Magnetic moments of SrCr2Al9 (P6/mmm)

The starting structure is that of SrNi2Al9 (P6/mmm), with Ni replaced by Cr.

VASP relaxed the atoms and the lattice in PBE, with PBE PAW potentials (Al, Cr_pv, Sr_sv), a 520 eV cutoff, Gaussian smearing of 0.1 eV and 4×4×8 k-points along the computed cell's own vectors. The spins are collinear and spin–orbit coupling is left out, so no moment has an orbital part. An atom's moment is the part within a sphere round it, so the atoms' moments needn't add up to the cell's. In a test, a search of spin orders like the one below ended with antiparallel spins for three in four known antiferromagnets, and with parallel ones for seven in eight ferromagnets.

Computing times, on virtual CPUs of a shared Intel Xeon server
Method | k-points | Work | Runs | Total CPU time
PBE (VASP) | 4×4×8 | 1 cell of 12 atoms, relaxed | 8 | 2.5 h
A total includes any relaxation, mostly from another method's geometry, and further runs for band edges, spin states, other properties or references, whose cells and meshes can differ.

The PBE formation energy is against the pure elements, each relaxed by the same method, and has no fitted corrections. In a test on known compounds, such values lay typically 0.05 eV per atom from measured enthalpies, and over 0.18 in one case of ten. It doesn't show whether the crystal is stable against other compounds.

The crystal is hexagonal, P6/mmm (No. 191), with a = 8.386 Å, c = 3.630 Å. These and the sites are of the conventional cell, and the computed one has 12 atoms.

Element | Site | Position | Spin moment in PBE (μB)
Al | 3f | 0, 1/2, 0 | 0.00
Al | 6m | 0.2068, 0.4136, 1/2 | 0.00
Cr | 2c | 1/3, 2/3, 0 | 0.00
Sr | 1a | 0, 0, 0 | 0.00

Property | Method and value
Net spin moment of the 12-atom cell | PBE gives 0.01 μB
Formation energy | PBE gives −0.079 eV/atom
Volume | PBE gives 18.42 Å³ per atom

In PBE the state given has no atom with a moment of 0.1 μB or more, and no gap or one of under 0.1 eV. Its spins started with sizes of 3 μB on Cr. The crystal was first relaxed from a start with parallel spins, and two other patterns of signs were then tried at that geometry. The first state is the one given. The nearest other had antiparallel spins that cancel, and lay within 1 meV per atom of Cr of it, above or below. So small a difference leaves the true order open. The relaxation kept the symmetry of the atoms and their starting spins. Any distortions of under 0.02 Å were then averaged out.